Orthorhombic Dy2Ni3Si5 from first principles

The starting structure is Materials Project mp-15205.

Method
VASP relaxed the atoms and the lattice in PBE, with PBE PAW potentials (Si, Ni_pv, Dy_3), a 520 eV cutoff, Gaussian smearing of 0.1 eV and 5×5×5 k-points along the computed cell's own vectors. The spins are collinear and spin–orbit coupling is left out, so no moment has an orbital part. An atom's moment is the part within a sphere round it, so the atoms' moments needn't add up to the cell's.

Computing times, on virtual CPUs of a shared server
Method | k-points | Work | Runs | Total CPU time
PBE (VASP) | 5×5×5 | 1 cell of 20 atoms, relaxed | 4 | 5 h
A total includes any relaxation, mostly from another method's geometry, and further runs for band edges, spin states, other properties or references, whose cells and meshes can differ.

The 4f electrons of Dy are frozen in the core, as in Dy³⁺, so no computed moment includes theirs. By Hund's rules the free ion has 10 μB, from spin and orbit together, and a crystal's field can lower that. The PBE formation energy is against the pure elements, each relaxed by the same method, and has no fitted corrections. In a test on known compounds, such values lay typically 0.05 eV per atom from measured enthalpies, and over 0.18 in one case of ten. It doesn't show whether the crystal is stable against other compounds.

Structure
The crystal is orthorhombic, Ibam (No. 72), with a = 9.576 Å, b = 11.131 Å, c = 5.637 Å. These and the sites are of the conventional cell, and the computed one has 20 atoms.

Element | Site | Position | Spin moment in PBE, without the 4f electrons of Dy (μB)
Si | 4a | 0, 0, 1/4 | 0.00
Si | 8g | 0, 0.2666, 1/4 | 0.00
Si | 8j | 0.1525, 0.3929, 0 | 0.00
Ni | 8j | 0.3876, 0.3656, 0 | 0.00
Ni | 4b | 0, 1/2, 1/4 | 0.00
Dy | 8j | 0.2363, 0.1314, 0 | 0.00

Results
Property | Method and value
Net spin moment of the 20-atom cell, without the 4f electrons of Dy | PBE gives 0.00 μB
Formation energy | PBE gives −0.796 eV/atom
Volume | PBE gives 15.02 Å³ per atom

In PBE the state given has no atom with a moment of 0.1 μB or more, and no gap or one of under 0.1 eV. Its spins started with sizes of 1.5 μB on Ni. The crystal was first relaxed from a start with parallel spins, and two other patterns of signs were then tried at that geometry. Both ended with much the same moments as the first. An order that wasn't tried may lie lower. The relaxation kept the symmetry of the atoms and their starting spins. Any distortions of under 0.02 Å were then averaged out.

Experiment
The measured lattice constant c is 5.615 Å at 15 K (Szytuła et al., 1997), while PBE gives 5.637 Å. The measured lattice constant a is 9.527 Å at 15 K (Szytuła et al., 1997), while PBE gives 9.576 Å. The measured lattice constant b is 11.058 Å at 15 K (Szytuła et al., 1997), while PBE gives 11.131 Å. The measured ordered moment of Dy is 7.6 μB at 2 K (Szytuła et al., 1997; it includes the orbital moment).